Relaxed structures from a DFT study of In on Ba's site in BaTiO3 (R3m)

They can include metastable forms and reference structures, such as a clean host or a free molecule. Learned potentials proposed many of the starting structures, and made any amorphous part.

A periodic cell (Ba11InO36Ti12, charge +1), relaxed in r2SCAN:
60
Lattice="-5.6797 6.5584 -4.6628 2.8399 8.198 4.6628 5.6797 6.5584 -4.6628" pbc="T T T"
Ba 0.004 9.88 -7.009
O -1.418 12.311 -6.877
O 1.416 12.31 -6.884
O 0.001 14.754 -6.91
O 1.437 17.215 -6.866
Ti 0.001 13.129 -5.995
Ba 0.001 6.564 -4.663
Ba -2.845 11.465 -4.661
Ba 2.848 11.468 -4.663
O -1.403 9.037 -4.587
O 1.405 9.036 -4.59
O 4.267 9.049 -4.565
O -4.266 9.057 -4.569
O 0.005 11.442 -4.552
O 1.464 13.996 -4.578
O 4.223 13.984 -4.58
O 2.849 16.48 -4.566
O -2.767 6.587 -4.515
O 2.764 6.592 -4.507
Ti 0.015 9.846 -3.577
Ti 5.68 9.758 -3.609
Ti 2.836 14.709 -3.545
Ba 0.025 13.102 -2.356
Ba 0 3.252 -2.3
Ba -2.848 8.182 -2.328
Ba 2.851 8.213 -2.334
O -2.832 13.063 -2.338
O 2.837 13.111 -2.263
Ba 5.662 13.083 -2.347
O -0.006 17.949 -2.272
O 5.691 17.947 -2.274
O -1.404 5.733 -2.236
O 1.405 5.735 -2.229
O 0.001 8.152 -2.246
O -1.426 10.65 -2.225
O 1.442 10.66 -2.226
O 4.209 10.676 -2.199
O 1.372 15.585 -2.243
O 4.316 15.578 -2.24
O -1.494 15.437 -1.994
Ti 0.003 6.543 -1.246
Ti -2.841 11.353 -1.24
Ti 2.842 11.462 -1.231
Ti 0.033 16.407 -1.183
Ti 5.655 16.401 -1.191
In -2.832 14.329 -0.593
Ba 0.006 9.84 0.015
Ba 5.679 9.849 0.02
O -1.499 12.588 0.012
O 7.184 12.596 0.015
O -0.006 4.899 0.104
O 1.428 7.422 0.082
O 4.253 7.44 0.079
O 1.355 12.331 0.082
O 4.317 12.333 0.09
O 2.833 9.835 0.167
Ti 2.845 8.149 1.045
Ti 0.019 13.204 1.088
Ti 5.664 13.214 1.09
O 1.497 8.874 2.677

A periodic cell (Ba11InO36Ti12, charge -1), relaxed in r2SCAN:
60
Lattice="-5.6797 6.5584 -4.6628 2.8399 8.198 4.6628 5.6797 6.5584 -4.6628" pbc="T T T"
O -2.838 9.806 -6.895
O 2.839 9.811 -6.896
O -1.414 12.299 -6.867
O 1.424 12.298 -6.87
O 0.004 14.763 -6.876
O 1.452 17.227 -6.9
Ti 0.001 13.107 -5.949
Ba 0 6.56 -4.659
Ba -2.839 11.472 -4.653
Ba 2.846 11.474 -4.651
Ba 0.002 16.392 -4.665
O -2.797 6.533 -4.573
O 2.8 6.529 -4.569
O -1.389 9.036 -4.568
O 1.395 9.04 -4.569
O -4.264 9.066 -4.581
O 4.269 9.064 -4.576
O 0.003 11.461 -4.568
O 1.45 13.954 -4.563
O 4.237 13.954 -4.569
O 2.843 16.372 -4.57
O 1.382 18.84 -4.584
Ti 0.001 9.838 -3.576
Ti 5.687 9.799 -3.585
Ti 2.836 14.752 -3.57
Ba -0.004 3.272 -2.322
Ba -2.854 8.187 -2.345
Ba 2.857 8.188 -2.348
O -2.837 13.082 -2.264
Ba -0.012 13.117 -2.327
Ba 5.691 13.113 -2.325
O -1.383 15.595 -2.272
Ba 2.84 18.048 -2.345
O -1.39 5.752 -2.229
O 1.399 5.751 -2.238
O 0.004 8.174 -2.238
O -1.443 10.666 -2.243
O 1.444 10.674 -2.235
O 4.231 10.681 -2.233
O 2.841 13.098 -2.233
O 1.398 15.592 -2.24
O 4.281 15.592 -2.235
Ti 5.695 16.391 -1.251
Ti 0.005 6.547 -1.24
Ti -2.845 11.481 -1.242
Ti 2.841 11.471 -1.232
Ti -0.019 16.385 -1.248
Ba -0.002 9.833 0
O 0.004 4.903 0.101
O 1.447 7.393 0.086
O 4.234 7.399 0.087
O 2.84 9.813 0.087
O -1.375 12.283 0.084
O 1.402 12.309 0.096
O 4.28 12.306 0.099
Ti 2.845 8.188 1.089
Ti -0.023 13.13 1.071
Ti 5.699 13.129 1.07
O 1.381 9.037 2.394
In 2.833 8.181 4.559

A periodic cell (Ba11InO36Ti12, atomic moments summing to 0.8 μB), relaxed in r2SCAN:
60
Lattice="-5.6797 6.5584 -4.6628 2.8399 8.198 4.6628 5.6797 6.5584 -4.6628" pbc="T T T"
Ba -0.002 9.861 -6.999
O -2.841 9.79 -6.893
O 2.848 9.788 -6.897
O -1.414 12.294 -6.874
O 1.421 12.295 -6.881
O 0.007 14.761 -6.88
O 1.458 17.241 -6.894
Ti 0.003 13.111 -5.988
Ba 2.851 11.485 -4.651
O -2.835 6.54 -4.567
O 2.849 6.536 -4.566
O -4.272 9.04 -4.57
O -1.398 9.023 -4.569
O 1.409 9.021 -4.572
O 4.284 9.027 -4.576
O 0.007 11.439 -4.56
O -1.442 13.96 -4.557
O 1.45 13.964 -4.571
O 4.237 13.967 -4.57
O 2.842 16.397 -4.571
O 1.41 18.883 -4.579
Ti 0.006 9.841 -3.568
Ti 5.679 9.778 -3.594
Ti 2.832 14.729 -3.577
Ba 0.006 3.295 -2.332
Ba -2.85 8.181 -2.338
Ba 2.866 8.184 -2.339
Ba 0.006 13.116 -2.332
Ba 5.67 13.098 -2.331
O -1.392 5.756 -2.235
O 1.404 5.762 -2.239
O 0.006 8.178 -2.234
O -1.447 10.684 -2.244
O 1.444 10.665 -2.236
O 4.224 10.672 -2.228
O 2.839 13.104 -2.242
O -2.839 13.154 -2.164
O 1.382 15.594 -2.241
O 4.295 15.589 -2.237
O -1.453 15.557 -2.148
Ti 0.002 6.542 -1.252
Ti -2.844 11.433 -1.208
Ti 2.84 11.477 -1.241
Ti 0.015 16.402 -1.211
Ti 5.654 16.403 -1.219
Ba 2.839 4.918 0.003
Ba 0.001 9.842 0.007
Ba 5.674 9.843 0.01
Ba 2.837 14.741 0.006
O 0.003 4.888 0.099
O 1.444 7.396 0.107
O 2.836 9.824 0.111
O -1.403 12.319 0.085
O 1.386 12.316 0.09
O 4.297 12.319 0.095
Ti 2.845 8.19 1.054
Ti -0.04 13.14 1.064
Ti 5.714 13.14 1.072
O 1.448 8.995 2.508
In 2.817 8.161 4.161

A periodic cell (Ba11InO36Ti12, charge +1), relaxed in r2SCAN:
60
Lattice="-5.6797 6.5584 -4.6628 2.8399 8.198 4.6628 5.6797 6.5584 -4.6628" pbc="T T T"
O 1.457 12.238 -7.002
O -1.386 12.173 -6.898
Ti 2.718 8.323 -5.856
Ti -0.137 13.06 -5.882
O 1.438 8.963 -4.666
Ba 2.802 11.497 -4.666
O -1.379 13.895 -4.706
O 1.449 13.956 -4.661
O 1.473 18.769 -4.677
In 5.301 7.228 -4.641
O -1.43 9.016 -4.614
O 4.232 9.094 -4.634
O 0.034 11.429 -4.63
O 2.881 16.33 -4.612
O 3.195 6.557 -4.53
Ti 2.74 14.781 -3.571
Ti 2.774 4.941 -3.468
Ti -0.143 9.854 -3.521
Ti 5.622 10.013 -3.456
O 5.608 7.976 -2.532
Ba -0.031 3.331 -2.359
Ba -2.914 8.198 -2.364
O -4.257 10.574 -2.354
O -1.299 15.501 -2.369
O 1.494 5.746 -2.344
O -1.375 5.754 -2.289
O 0.02 8.161 -2.293
Ba 2.782 8.23 -2.288
O -1.366 10.608 -2.339
O 4.313 10.638 -2.304
O 1.478 10.654 -2.283
O -2.806 13.024 -2.32
Ba -0.025 13.104 -2.343
O 2.868 13.072 -2.308
Ba 5.692 13.185 -2.274
O 1.468 15.547 -2.321
O 4.375 15.546 -2.26
O -0.014 17.973 -2.296
Ba 2.794 18.015 -2.343
Ti -0.1 16.347 -1.255
Ti -0.134 6.621 -1.199
Ti 2.717 11.55 -1.195
Ti -2.882 11.611 -1.132
O 1.265 2.196 -0.083
O 0.049 4.903 0.037
Ba 2.801 4.915 0.003
O -1.386 7.348 0.007
Ba -0.025 9.845 -0.003
Ba 5.658 9.85 -0.022
O -1.399 12.268 0.006
O 1.461 12.276 -0.009
O 4.34 12.378 0.042
O 0.033 14.704 0.018
Ba 2.804 14.762 -0.013
O 1.46 7.431 0.112
O 2.874 9.811 0.096
Ti 2.801 8.242 1.147
Ti -0.167 13.194 1.104
O 0.015 11.431 2.335
O 1.681 8.976 2.582

A periodic cell (Ba11InO36Ti12, charge +1), relaxed in r2SCAN:
60
Lattice="-5.6797 6.5584 -4.6628 2.8399 8.198 4.6628 5.6797 6.5584 -4.6628" pbc="T T T"
O -2.806 9.878 -6.963
Ba -0.055 9.868 -6.992
O -1.362 12.378 -6.972
O 2.852 9.828 -6.888
O 1.434 12.311 -6.918
O 1.45 17.28 -6.909
O 0.066 14.779 -6.833
Ti 0.027 13.118 -5.986
Ti -2.957 8.116 -5.764
Ba -0.017 6.539 -4.627
O -2.814 6.575 -4.608
O 4.503 8.667 -4.571
O -1.348 9.027 -4.57
O 1.473 9.019 -4.593
O -4.152 9.052 -4.558
O 0.006 11.444 -4.589
Ba 2.826 11.476 -4.642
O 1.462 13.944 -4.571
O 4.29 13.923 -4.617
O 2.817 16.478 -4.636
Ti -0.062 9.888 -3.55
Ti 5.707 9.75 -3.549
Ti 2.703 4.85 -3.439
Ti 2.716 14.681 -3.42
Ba 5.598 13.044 -2.354
Ba -0.055 3.249 -2.303
O 1.444 5.712 -2.298
Ba -2.841 8.185 -2.289
Ba 2.837 8.164 -2.333
O 4.196 10.619 -2.281
O -1.435 10.704 -2.287
Ba -0.056 13.116 -2.289
O 2.835 13.139 -2.287
O 1.424 15.568 -2.296
O 4.246 15.614 -2.279
O -1.384 5.754 -2.245
O 0.022 8.158 -2.226
O 1.427 10.677 -2.247
O -1.418 15.649 -2.194
Ti -0.104 6.607 -1.19
Ti 2.792 11.372 -1.179
Ti 5.523 16.416 -1.223
Ti -2.879 11.403 -1.132
In 7.833 14.609 -0.405
Ba 2.827 4.921 0.006
Ba -0.021 9.83 0.035
O 7.2 12.5 0.039
O 5.703 14.727 0.012
O -0.039 4.764 0.089
O 1.45 7.337 0.098
O 4.216 7.405 0.122
O 2.804 9.847 0.061
Ba 5.647 9.822 0.052
O -1.367 12.309 0.094
O 1.398 12.329 0.08
O 4.294 12.277 0.057
Ti 2.805 8.144 1.102
Ti -0.056 13.106 1.089
O 1.382 8.99 2.428
O 2.84 6.756 2.554

A periodic cell (Ba11InO36Ti12, atomic moments summing to 0.8 μB), relaxed in r2SCAN:
60
Lattice="-5.6797 6.5584 -4.6628 2.8399 8.198 4.6628 5.6797 6.5584 -4.6628" pbc="T T T"
O 1.483 12.243 -6.987
O -1.352 12.29 -7.018
O 0.013 14.651 -7.037
Ti 2.725 8.254 -5.864
Ti -0.096 13.129 -5.845
O -4.215 8.974 -4.686
O 1.473 8.97 -4.662
Ba 2.813 11.467 -4.663
O -1.363 13.891 -4.701
O 1.449 13.935 -4.66
O 2.857 16.417 -4.693
O 1.451 18.8 -4.692
O 2.971 6.518 -4.611
O 4.335 8.918 -4.621
O -1.376 9.007 -4.631
O 0.024 11.429 -4.649
In 5.214 6.822 -4.44
Ti 2.722 4.902 -3.479
Ti -0.122 9.865 -3.526
Ti 5.617 9.919 -3.481
Ti 2.722 14.698 -3.457
O -1.371 10.62 -2.36
O 4.306 10.618 -2.351
O -2.821 13.088 -2.375
O 2.853 13.137 -2.364
O 1.466 15.544 -2.361
O -1.371 5.733 -2.299
O 1.472 5.704 -2.335
O 0.025 8.148 -2.296
Ba -2.885 8.192 -2.34
Ba 2.779 8.207 -2.285
O -4.247 10.629 -2.33
O 1.459 10.664 -2.31
Ba -0.063 13.106 -2.305
Ba 5.643 13.122 -2.299
O -1.365 15.574 -2.347
O 4.303 15.568 -2.295
O 0.017 18.009 -2.317
Ba 2.787 18.036 -2.338
O 5.702 17.98 -2.294
Ti -0.127 6.599 -1.196
Ti -0.159 16.376 -1.168
Ti 2.709 11.423 -1.11
Ti -2.937 11.465 -1.09
O 0.016 4.854 0.03
Ba 2.806 4.915 0.001
O -1.38 7.347 -0.013
Ba -0.044 9.817 0.013
Ba 5.633 9.819 0.012
O 2.854 9.877 -0.012
O -1.385 12.261 0.014
O 1.454 12.277 -0.019
O 4.301 12.323 0.024
O 0.051 14.724 0.012
Ba 2.806 14.752 0.001
O 1.462 7.385 0.052
Ti -0.172 13.187 1.105
Ti 2.734 8.118 1.271
Ba 2.784 11.456 2.343
O 1.481 8.974 2.363

A periodic cell (Ba11InO36Ti12, atomic moments summing to 0.8 μB), relaxed in r2SCAN:
60
Lattice="-5.6797 6.5584 -4.6628 2.8399 8.198 4.6628 5.6797 6.5584 -4.6628" pbc="T T T"
Ba 0.003 9.855 -6.997
O -2.838 9.787 -6.908
O 2.848 9.78 -6.918
O -1.415 12.297 -6.874
O 1.421 12.3 -6.882
O 0.005 14.766 -6.884
O 1.452 17.238 -6.894
Ti 0.002 13.111 -5.989
Ba -2.838 11.471 -4.655
Ba 2.848 11.472 -4.667
O -2.824 6.547 -4.566
O 2.83 6.544 -4.563
O -1.396 9.026 -4.57
O 1.403 9.026 -4.572
O 4.27 9.047 -4.581
O -4.264 9.056 -4.578
O 0.005 11.444 -4.563
O 1.453 13.973 -4.574
O 4.232 13.97 -4.575
O 2.843 16.43 -4.583
Ti 0.005 9.831 -3.582
Ti 5.681 9.761 -3.605
Ti 2.836 14.699 -3.557
Ba -2.85 8.175 -2.336
Ba 2.865 8.184 -2.343
Ba 0.005 13.101 -2.345
O 2.837 13.118 -2.263
Ba 5.671 13.09 -2.34
O -1.392 5.75 -2.244
O 1.404 5.753 -2.242
O 0.007 8.169 -2.237
O -1.444 10.68 -2.24
O 1.449 10.669 -2.234
O 4.219 10.68 -2.227
O -2.838 13.156 -2.208
O -1.443 15.544 -2.156
O 1.383 15.591 -2.246
O 4.299 15.587 -2.245
Ti 0.003 6.535 -1.253
Ti -2.845 11.387 -1.202
Ti 2.841 11.45 -1.232
Ti 0.001 16.391 -1.223
Ti 5.677 16.387 -1.229
Ba -0.001 9.833 0.003
Ba 5.673 9.84 0.012
Ba 2.843 14.749 -0.005
O 0.003 4.892 0.094
O 1.443 7.399 0.095
O 4.239 7.41 0.093
O 2.833 9.838 0.105
O 1.378 12.323 0.083
O 4.301 12.325 0.088
O -1.424 12.376 0.065
O 7.108 12.377 0.063
Ti 2.844 8.173 1.061
Ti -0.026 13.145 1.069
Ti 5.703 13.148 1.075
Ba 2.847 11.473 2.333
O 1.442 8.984 2.501
In 2.834 7.99 4.198

A periodic cell (Ba25InO78Ti26, charge +1), relaxed in r2SCAN:
130
Lattice="-2.8399 11.4772 -4.6628 -8.5196 -1.6396 -9.3255 -5.6797 6.5584 9.3255" pbc="T T T"
O -9.929 4.106 -11.567
O -9.946 9.049 -11.548
Ti -11.36 9.857 -10.641
Ba -8.531 8.195 -9.323
O -8.524 3.243 -9.227
O -9.964 5.75 -9.234
O -11.361 8.165 -9.223
O -12.803 10.678 -9.225
O -9.907 10.688 -9.223
O -7.121 10.671 -9.233
O -14.208 13.093 -9.212
Ti -8.524 1.571 -8.258
Ti -11.356 6.557 -8.255
Ti -8.522 11.471 -8.245
Ba -8.523 4.9 -7.001
Ba -11.353 9.834 -7.001
Ba -5.714 9.813 -7.003
O -8.522 0.011 -6.879
O -9.972 2.473 -6.88
O -7.063 2.481 -6.876
O -11.36 4.89 -6.899
O -5.679 4.894 -6.901
O -12.809 7.383 -6.874
O -9.92 7.387 -6.886
O -7.129 7.38 -6.893
O -8.523 9.806 -6.892
O -12.746 12.304 -6.888
O -9.951 12.314 -6.884
Ti -11.346 3.275 -5.92
Ti -5.687 3.276 -5.912
Ti -8.526 8.185 -5.91
Ti -11.348 13.115 -5.912
Ba -8.512 1.646 -4.652
Ba -11.349 6.556 -4.652
Ba -5.692 6.559 -4.65
Ba -8.539 11.47 -4.656
O -9.907 4.118 -4.566
O -7.11 4.127 -4.559
O -8.517 6.54 -4.554
O -12.763 9.03 -4.561
O -9.963 9.025 -4.552
O -7.022 9.042 -4.564
O -4.178 9.316 -4.639
O -11.365 11.446 -4.557
Ba -14.179 11.479 -4.645
O -12.853 13.961 -4.566
O -9.92 13.952 -4.557
O -15.7 14.231 -4.643
O -5.665 1.627 -4.544
O -4.211 4.147 -4.55
O -5.764 11.515 -4.504
Ti -8.51 4.917 -3.579
Ti -11.37 9.832 -3.574
Ti -5.692 9.931 -3.559
Ti -14.187 14.846 -3.562
Ti -2.823 4.904 -3.547
Ba -11.324 3.258 -2.339
Ba -5.668 3.279 -2.324
Ba -14.195 8.158 -2.283
Ba -8.514 8.195 -2.328
O -5.636 8.165 -2.264
Ba -2.834 8.249 -2.343
O -14.237 13.077 -2.262
Ba -11.373 13.115 -2.334
Ba -5.674 13.131 -2.31
O -4.183 0.823 -2.224
O -2.792 3.208 -2.244
O -8.51 3.252 -2.231
O -10.004 5.736 -2.227
O -4.265 5.742 -2.231
O -7.07 5.759 -2.231
O -11.408 8.107 -2.233
O -9.92 10.649 -2.222
O -12.808 10.66 -2.237
O -7.118 10.656 -2.222
O -4.256 10.689 -2.22
O -8.523 13.072 -2.236
O -12.767 15.578 -2.228
O -12.857 5.584 -1.975
Ti -5.658 6.571 -1.258
Ti -14.213 11.466 -1.252
Ti -2.857 1.629 -1.164
Ti -11.337 6.55 -1.166
Ti -8.531 11.473 -1.24
Ba -8.495 4.92 -0.004
Ba -2.827 4.922 0.011
Ba -11.375 9.829 0.003
Ba -5.673 9.835 0.007
Ba -8.523 14.736 -0.007
O -4.274 2.478 0.087
O -1.418 2.48 0.115
O -5.674 4.886 0.103
O -12.789 7.395 0.118
O -9.924 7.397 0.087
O -7.122 7.4 0.093
O -4.24 7.391 0.092
O -8.518 9.807 0.11
O -12.763 12.312 0.084
O -9.965 12.305 0.098
O -7.079 12.308 0.108
O -11.36 14.723 0.101
O -11.276 4.951 0.157
Ti -5.681 3.287 1.092
Ti -8.512 8.199 1.093
Ti -11.378 13.097 1.074
Ti -5.663 13.105 1.074
Ba -11.372 6.577 2.348
Ba -5.675 6.56 2.321
Ba -8.521 11.443 2.333
O -8.522 16.323 2.335
O -7.127 4.11 2.432
O -4.246 4.109 2.437
O -8.525 6.523 2.42
O -9.952 9.029 2.442
O -5.676 11.444 2.435
O -9.922 13.934 2.45
O -7.074 9.02 2.451
O -7.114 13.934 2.456
Ti -8.528 4.919 3.412
Ti -5.667 9.847 3.423
Ti -8.518 14.639 3.413
In -8.517 17.603 4.088
Ba -8.527 8.2 4.672
O -7.093 5.77 4.754
O -4.274 5.775 4.763
O -5.687 8.17 4.843
O -7.127 10.702 4.768
O -8.515 13.182 4.765
Ti -5.679 6.508 5.711
O -7.023 7.226 7.354

A periodic cell (Ba25InO78Ti26, charge -1), relaxed in r2SCAN:
130
Lattice="-2.8399 11.4772 -4.6628 -8.5196 -1.6396 -9.3255 -5.6797 6.5584 9.3255" pbc="T T T"
O -9.919 4.109 -11.561
O -9.936 9.015 -11.532
Ti -11.359 9.834 -10.631
Ba -8.517 8.196 -9.323
O -8.522 3.256 -9.226
O -9.963 5.751 -9.232
O -11.358 8.171 -9.23
O -12.809 10.674 -9.227
O -9.911 10.675 -9.227
O -7.12 10.674 -9.231
O -14.205 13.094 -9.231
Ti -8.521 1.6 -8.262
Ti -11.356 6.562 -8.252
Ti -8.52 11.477 -8.247
Ba -8.521 4.911 -6.996
Ba -11.358 9.84 -7.002
Ba -5.668 9.846 -6.989
O -8.52 0.007 -6.871
O -9.97 2.474 -6.894
O -7.073 2.476 -6.895
O -11.361 4.893 -6.901
O -5.681 4.894 -6.897
O -12.802 7.393 -6.9
O -9.91 7.394 -6.898
O -7.119 7.393 -6.896
O -8.516 9.814 -6.899
O -12.759 12.315 -6.897
O -9.968 12.315 -6.895
Ti -11.359 3.271 -5.915
Ti -5.685 3.27 -5.914
Ti -8.508 8.202 -5.907
Ti -11.368 13.121 -5.905
Ba -8.522 1.636 -4.658
Ba -11.355 6.557 -4.667
Ba -5.678 6.556 -4.662
Ba -14.199 11.475 -4.66
Ba -8.523 11.478 -4.663
O -5.679 1.618 -4.57
O -9.918 4.113 -4.565
O -7.126 4.111 -4.564
O -4.235 4.112 -4.566
O -8.518 6.532 -4.568
O -12.756 9.028 -4.567
O -9.963 9.031 -4.568
O -7.08 9.028 -4.565
O -4.302 8.996 -4.581
O -11.362 11.449 -4.566
O -5.722 11.449 -4.58
O -15.575 13.917 -4.58
O -12.799 13.947 -4.564
O -9.92 13.953 -4.566
Ti -8.524 4.919 -3.577
Ti -2.837 4.916 -3.578
Ti -11.361 9.829 -3.576
Ti -5.653 9.852 -3.603
Ti -14.226 14.771 -3.599
Ba -2.837 8.218 -2.353
Ba -5.661 13.102 -2.35
Ba -11.372 3.284 -2.326
Ba -5.677 3.275 -2.328
O -12.742 5.761 -2.27
Ba -14.199 8.185 -2.321
Ba -8.517 8.198 -2.33
Ba -11.368 13.118 -2.331
O -4.24 0.838 -2.239
O -8.524 3.257 -2.234
O -2.844 3.255 -2.239
O -9.959 5.756 -2.238
O -7.075 5.751 -2.236
O -4.28 5.752 -2.235
O -11.355 8.174 -2.241
O -5.68 8.166 -2.234
O -12.802 10.664 -2.235
O -9.919 10.671 -2.235
O -7.129 10.672 -2.234
O -4.263 10.656 -2.206
O -14.198 13.081 -2.231
O -8.522 13.092 -2.236
O -12.751 15.593 -2.233
Ti -2.821 1.628 -1.254
Ti -11.38 6.546 -1.251
Ti -5.675 6.562 -1.253
Ti -8.516 11.472 -1.252
Ti -14.202 11.469 -1.247
Ba -8.519 4.919 0
Ba -2.837 4.918 0.001
Ba -11.363 9.838 0.001
Ba -5.679 9.838 0
Ba -8.52 14.754 -0.001
O -4.29 2.476 0.097
O -1.419 2.508 0.083
O -11.319 4.892 0.083
O -5.68 4.894 0.096
O -12.782 7.427 0.082
O -9.912 7.397 0.096
O -7.122 7.394 0.097
O -4.236 7.393 0.093
O -8.52 9.816 0.097
O -12.753 12.312 0.1
O -9.964 12.31 0.097
O -7.08 12.311 0.093
O -11.358 14.733 0.097
Ti -5.677 3.277 1.082
Ti -8.525 8.195 1.081
Ti -11.354 13.116 1.087
Ti -5.681 13.114 1.077
Ba -11.38 6.544 2.312
Ba -5.679 6.557 2.331
Ba -8.519 11.481 2.337
O -7.124 4.114 2.427
O -4.239 4.109 2.426
O -8.522 6.537 2.424
O -9.963 9.03 2.426
O -7.076 9.033 2.428
O -5.68 11.451 2.428
O -9.915 13.947 2.423
O -7.126 13.946 2.425
O -8.52 16.358 2.395
Ti -8.524 4.918 3.41
Ti -5.679 9.834 3.416
Ti -8.518 14.774 3.412
Ba -8.522 8.197 4.662
O -5.679 8.174 4.749
O -7.075 5.755 4.751
O -4.286 5.753 4.751
O -7.119 10.667 4.76
O -8.519 13.084 4.759
Ti -5.678 6.554 5.746
O -7.136 7.4 7.057
In -5.683 6.551 9.217

A periodic cell (Ba25InO78Ti26, atomic moments summing to 0.8 μB), relaxed in r2SCAN:
130
Lattice="-2.8399 11.4772 -4.6628 -8.5196 -1.6396 -9.3255 -5.6797 6.5584 9.3255" pbc="T T T"
O -9.922 4.108 -11.562
O -9.938 9.014 -11.537
Ti -11.36 9.833 -10.649
Ba -8.521 8.194 -9.319
O -8.52 3.238 -9.227
O -9.964 5.745 -9.225
O -11.36 8.158 -9.225
O -12.815 10.673 -9.225
O -9.906 10.677 -9.226
O -7.117 10.67 -9.228
O -14.206 13.089 -9.223
Ti -8.519 1.583 -8.257
Ti -11.359 6.556 -8.246
Ti -8.524 11.47 -8.248
Ba -8.521 4.9 -6.995
Ba -11.358 9.834 -7.001
Ba -5.684 9.833 -6.989
O -8.52 0.001 -6.875
O -9.972 2.465 -6.891
O -7.064 2.471 -6.89
O -11.364 4.883 -6.887
O -5.677 4.895 -6.894
O -12.809 7.39 -6.89
O -9.917 7.387 -6.889
O -7.123 7.387 -6.893
O -8.519 9.81 -6.896
O -12.755 12.309 -6.894
O -9.957 12.311 -6.891
Ti -11.352 3.26 -5.911
Ti -5.682 3.27 -5.912
Ti -8.515 8.194 -5.905
Ti -11.361 13.115 -5.905
Ba -8.519 1.636 -4.655
Ba -11.354 6.558 -4.655
Ba -5.686 6.559 -4.655
Ba -14.192 11.483 -4.654
Ba -8.518 11.465 -4.654
O -5.674 1.618 -4.56
O -9.915 4.11 -4.561
O -7.12 4.111 -4.562
O -4.226 4.121 -4.558
O -8.52 6.529 -4.561
O -12.759 9.029 -4.567
O -9.964 9.027 -4.562
O -7.065 9.035 -4.565
O -4.276 9.033 -4.57
O -11.359 11.448 -4.563
O -5.678 11.458 -4.57
O -9.909 13.946 -4.561
O -15.602 13.951 -4.571
O -12.811 13.953 -4.564
Ti -8.515 4.91 -3.579
Ti -2.835 4.918 -3.572
Ti -11.362 9.834 -3.58
Ti -5.638 9.86 -3.594
Ti -14.242 14.78 -3.593
Ba -11.357 3.272 -2.322
Ba -5.674 3.277 -2.325
Ba -14.198 8.198 -2.323
Ba -8.511 8.199 -2.335
Ba -2.837 8.215 -2.339
Ba -11.371 13.118 -2.333
Ba -5.665 13.101 -2.338
O -4.205 0.833 -2.228
O -2.822 3.24 -2.238
O -8.517 3.253 -2.23
O -9.986 5.746 -2.232
O -7.079 5.746 -2.23
O -4.277 5.745 -2.233
O -11.376 8.15 -2.234
O -5.674 8.161 -2.23
O -12.804 10.663 -2.235
O -9.924 10.663 -2.23
O -7.129 10.674 -2.229
O -4.263 10.655 -2.21
O -14.205 13.079 -2.228
O -8.523 13.09 -2.23
O -12.753 15.595 -2.232
O -12.816 5.715 -2.145
Ti -5.673 6.556 -1.252
Ti -2.853 1.648 -1.21
Ti -11.345 6.562 -1.211
Ti -14.206 11.472 -1.247
Ti -8.52 11.471 -1.249
Ba -8.518 4.907 0.005
Ba -2.831 4.919 0.006
Ba -11.368 9.836 0.005
Ba -5.682 9.833 0.006
Ba -8.523 14.747 0.009
O -4.267 2.461 0.094
O -1.401 2.471 0.092
O -11.354 4.898 0.094
O -5.675 4.881 0.104
O -12.795 7.39 0.093
O -9.929 7.382 0.093
O -7.13 7.386 0.101
O -4.241 7.384 0.1
O -8.526 9.804 0.102
O -12.757 12.306 0.1
O -9.969 12.31 0.103
O -7.085 12.309 0.102
O -11.361 14.729 0.097
Ti -5.68 3.275 1.094
Ti -8.52 8.195 1.091
Ti -11.365 13.11 1.083
Ti -5.677 13.108 1.078
Ba -11.376 6.546 2.325
Ba -5.68 6.554 2.33
Ba -8.524 11.475 2.335
O -7.119 4.109 2.429
O -4.241 4.104 2.433
O -8.52 6.532 2.43
O -9.957 9.027 2.432
O -7.081 9.029 2.434
O -5.686 11.453 2.434
O -9.909 13.972 2.432
O -7.138 13.972 2.436
O -8.522 16.439 2.511
Ti -8.531 4.911 3.41
Ti -5.679 9.843 3.414
Ti -8.519 14.73 3.454
Ba -8.527 8.197 4.671
O -7.076 5.753 4.776
O -4.286 5.751 4.779
O -5.682 8.174 4.775
O -7.124 10.678 4.763
O -8.52 13.112 4.754
Ti -5.679 6.556 5.714
O -7.063 7.357 7.179
In -5.688 6.531 8.833

A periodic cell (Ba11InO36Ti12, charge +1), relaxed in r2SCAN:
60
Lattice="-5.6797 6.5584 -4.6628 2.8399 8.198 4.6628 5.6797 6.5584 -4.6628" pbc="T T T"
O -2.831 9.872 -6.951
Ba -0.043 9.873 -6.994
O 2.853 9.806 -6.867
O 1.433 12.311 -6.903
O -1.378 12.37 -6.906
O 1.443 17.277 -6.873
O 0.067 14.779 -6.842
Ti 0.033 13.12 -5.975
Ba -0.01 6.55 -4.653
Ba 2.854 11.479 -4.652
O 2.898 6.538 -4.624
O -2.81 6.573 -4.576
O 4.526 8.671 -4.602
O -1.341 9.038 -4.562
O 1.474 9.028 -4.566
O 0.025 11.445 -4.57
Ba -2.822 11.493 -4.647
O 1.457 13.953 -4.567
O 4.235 13.969 -4.564
O 2.811 16.44 -4.584
O -4.14 9.091 -4.526
O -1.446 13.98 -4.526
Ti 5.762 9.731 -3.582
Ti -0.004 9.866 -3.574
Ti 2.801 14.716 -3.547
Ba 5.611 13.042 -2.365
O 1.424 5.75 -2.281
Ba -2.808 8.188 -2.309
Ba 2.872 8.186 -2.344
O 4.179 10.644 -2.26
O -1.46 10.718 -2.253
Ba -0.042 13.127 -2.31
O 2.824 13.118 -2.254
O 1.337 15.6 -2.253
O -1.378 5.766 -2.221
O 0.024 8.17 -2.217
O 1.42 10.678 -2.233
O 4.227 15.615 -2.247
Ti -0.012 6.575 -1.251
Ti -2.852 11.426 -1.172
Ti 2.808 11.447 -1.242
Ti -0.059 16.318 -1.162
Ti 5.546 16.408 -1.237
In 7.903 14.645 -0.457
Ba -0.008 9.843 0.016
Ba 5.653 9.841 0.033
O -0.028 4.79 0.088
O 1.444 7.342 0.09
O 2.817 9.819 0.098
O -1.375 12.313 0.103
O 1.394 12.332 0.102
O 4.314 12.306 0.072
O 7.186 12.521 0.087
Ti 2.808 8.182 1.069
Ti -0.055 13.14 1.071
Ti 5.603 13.057 1.183
Ba 2.809 11.46 2.339
O 1.354 8.969 2.409
O 2.816 6.698 2.578
O 4.174 9.054 2.575
